NiAgSb4 (P4/mmm)

NiAgSb4 was built from NiAgSn4 (P4/mmm) by replacing Sn by Sb.

We optimised the atoms and lattice with plane-wave r2SCAN in our DFT code, keeping the symmetry. For comparison we relaxed it with the hybrid HSE06 (our DFT code), PBEsol (our DFT code) and the machine-learned potential MACE-MPA-0.

Computing times, on virtual CPUs of a shared AMD EPYC server
Method | k-points | One run
r2SCAN (our DFT code) | 8×8×5 | 57 s on 1 CPU
PBEsol (our DFT code) | 8×8×5 | 29 s on 1 CPU
r2SCAN (our DFT code, second run) | 8×8×5 | 34 s on 1 CPU
MS-PBEl (VASP) | 8×8×5 | not given
HSE06 (our DFT code) | 7×7×4 | 59 s on 4 CPUs
MACE-MPA-0 | n/a | under 1 s on 1 CPU
PBEsol+DMFT (w2dynamics) | 8×8×6 | not given
One run is the wall time to compute the 6-atom cell from scratch, at fixed geometry with those k-points, plus any analysis of its bands, orbitals and charges, which differs between methods. DMFT's k-points and times are for primitive cells, which can have fewer atoms, and one run covers its bands and all the iterations of its loop.

A machine-learned potential finds that this structure, once disturbed, distorts and gains at least 5 meV per atom. The properties listed below are for a state with no moment on Ni. HSE06 tends to make a metal's bands too wide and its moments too large, so a GGA is often nearer to measurement. The density of states is a broadened average over interpolated bands, and can be 20% or more from the value at the Fermi level itself.

Property | r2SCAN | HSE06 | PBEsol | MACE-MPA-0
Formation energy (eV/atom) | 0.110 | 0.062 | 0.029 | 0.044
Volume per atom (Å³) | 24.28 | 24.08 | 23.50 | 24.89
Bulk modulus (GPa) | n/a | n/a | 80 | 63
Density of states at E_F (states/eV per atom) | 0.48 | 0.47 | 0.43 | n/a
Shear modulus (GPa) | n/a | n/a | 9 | 8
Highest phonon at Γ (cm⁻¹) | 129 | n/a | 142 | 145

It has no band gap in r2SCAN, and the states at the Fermi level are mainly Sb p and Ni d. It has none in HSE06 either. Dynamical mean-field theory (PBEsol+DMFT in w2dynamics; U = 8.5 eV and J = 0.93 eV on Ni d; a static U of 2 eV on Sb p) describes the paramagnet at 600 K. Such results depend on U and J, and some true Mott insulators stay metals. The paramagnet is a Fermi liquid. It has a mass enhancement of 1.1 and no large unscreened d moment.

At 0 K, r2SCAN finds no imaginary vibration at the zone centre. In r2SCAN it is unstable against its elements.

The crystal is tetragonal (P4/mmm). Its primitive cell in POSCAR format:
NiAgSb4
1.0
0 3.2461 -3.2461
0 3.2461 3.2461
6.9113 0 0
Ni Ag Sb
1 1 4
Direct
0 0 0
0.5 0.5 0.5
0 0.5 0.2235
0 0.5 0.7765
0.5 0 0.2235
0.5 0 0.7765